Relaxed structures: ZrMo2

One point defect at a time was put into ZrMo2: Zr vacancy; Mo-on-Zr antisite; B interstitial. The perfect cell has 24 atoms. Its lattice was held, and the atoms relaxed.

A neutral Mo-on-Zr antisite in ZrMo2 (Fd-3m), 24-atom cell, relaxed in r2SCAN (VASP):
{"group": "P-43m", "cell": {"a": 7.599}, "sites": [["Mo", "1b", 0.5, 0.5, 0.5], ["Mo", "4e", 0.1263, 0.1263, 0.8737], ["Mo", "12i", 0.1274, 0.3767, 0.6233], ["Zr", "3d", 0, 0, 0.5], ["Zr", "4e", 0.2505, 0.2505, 0.2505]]}

A neutral Mo-on-Zr antisite in ZrMo2 (Fd-3m), 24-atom cell, relaxed in PBEsol (GPAW):
{"group": "P-43m", "cell": {"a": 7.526}, "sites": [["Mo", "1b", 0.5, 0.5, 0.5], ["Mo", "4e", 0.1262, 0.1262, 0.8738], ["Mo", "12i", 0.1274, 0.3765, 0.6235], ["Zr", "3d", 0, 0, 0.5], ["Zr", "4e", 0.2509, 0.2509, 0.2509]]}

A neutral B interstitial in ZrMo2 (Fd-3m), 24-atom cell, relaxed in r2SCAN (VASP):
25
Lattice="0 0 7.599 7.599 0 0 0 7.599 0" pbc="T T T"
Zr 3.92 0.25 0.121
Mo 4.67 4.775 0.871
Mo 0.951 0.925 0.96
Mo 2.824 2.796 1
Mo 6.67 6.629 0.951
Zr 1.93 5.674 1.791
Zr 5.735 1.917 1.935
Mo 0.906 2.816 2.844
Mo 6.617 4.751 2.818
Mo 2.846 0.918 2.874
Mo 4.751 6.629 2.871
Zr 3.791 3.76 3.722
Zr 7.593 7.541 3.794
Mo 6.643 2.816 4.706
Mo 0.885 4.718 4.685
Mo 4.759 0.925 4.75
Mo 2.843 6.567 4.779
Zr 1.859 1.728 5.658
Zr 5.591 5.674 5.729
Mo 2.631 4.168 6.431
Mo 6.674 0.918 6.645
Mo 4.8 2.796 6.623
Mo 0.979 6.567 6.643
B 3.246 5.919 7.046
Zr 7.521 3.76 7.59

A neutral B interstitial in ZrMo2 (Fd-3m), 24-atom cell, relaxed in PBEsol (GPAW):
25
Lattice="0 0 7.5259 7.5259 0 0 0 7.5259 0" pbc="T T T"
Zr 3.888 0.258 0.125
Mo 0.943 0.915 0.949
Mo 4.622 4.732 0.859
Mo 6.605 6.563 0.942
Mo 2.802 2.776 0.994
Zr 1.915 5.619 1.769
Zr 5.684 1.9 1.921
Mo 0.898 2.789 2.814
Mo 6.552 4.705 2.789
Mo 4.705 6.563 2.842
Mo 2.817 0.909 2.85
Zr 3.752 3.721 3.69
Zr 7.519 7.466 3.756
Mo 0.873 4.679 4.636
Mo 4.712 0.915 4.706
Mo 6.577 2.789 4.661
Mo 2.82 6.5 4.734
Zr 1.839 1.705 5.602
Zr 5.531 5.619 5.678
Mo 2.598 4.118 6.361
Mo 6.613 0.909 6.58
Mo 4.757 2.776 6.565
Mo 0.971 6.5 6.583
B 3.214 5.87 6.976
Zr 7.453 3.721 7.515
